Tetragonal Ag4In from first principles

The starting structure is a calculated one from the Alexandria database (agm002132882).

r2SCAN: meta-GGA DFT (our DFT code), gave the structure
PBEsol: plane-wave DFT (our DFT code), relaxed for itself
PET-MAD-S 1.6: machine-learned potential, relaxed for itself
HSE06: hybrid DFT (our DFT code), relaxed for itself

Computing times, on virtual CPUs of a shared AMD EPYC server
Method | k-points | One run
r2SCAN (our DFT code) | 11×11×11 | 87 s on 1 CPU
r2SCAN (VASP) | 11×11×11 | not given
PBEsol (our DFT code) | 11×11×11 | 49 s on 1 CPU
TPSS (VASP) | 11×11×11 | not given
HSE06 (our DFT code) | 10×10×10 | 41 s on 12 CPUs
PET-MAD-S 1.6 | n/a | under 1 s on 1 CPU
One run is the wall time to compute the 5-atom cell from scratch, at fixed geometry with those k-points, plus any analysis of its bands, orbitals and charges, which differs between methods.

HSE06 tends to make a metal's bands too wide and its moments too large, so a GGA is often nearer to measurement. The density of states is a broadened average over interpolated bands, and can be 20% or more from the value at the Fermi level itself.

The crystal is tetragonal (I4/m). Its primitive cell in JSON:
{"lattice_angstrom": [[-3.3025, 3.3025, 2.0791], [3.3025, -3.3025, 2.0791], [3.3025, 3.3025, -2.0791]], "species": ["Ag", "Ag", "Ag", "Ag", "In"], "fractional": [[0.1969, 0.3989, 0.5958], [0.8031, 0.6011, 0.4042], [0.6011, 0.1969, 0.7981], [0.3989, 0.8031, 0.2019], [0.0, 0.0, 0.0]]}

Formation energy (eV/atom): r2SCAN gives −0.044, PBEsol gives −0.058, PET-MAD-S 1.6 gives −0.025, HSE06 gives −0.062
Bulk modulus (GPa): PBEsol gives 107, PET-MAD-S 1.6 gives 77, HSE06 gives 83
Density of states within 0.4 eV of E_F (states/eV per atom): r2SCAN gives 0.27, PBEsol gives 0.28, HSE06 gives 0.24
Shear modulus (GPa): PBEsol gives 25, PET-MAD-S 1.6 gives 22

VdW-DF2 in the program VASP disagrees on the bulk modulus, giving 50 GPa.

At 0 K, PBEsol finds no imaginary vibration at the zone centre.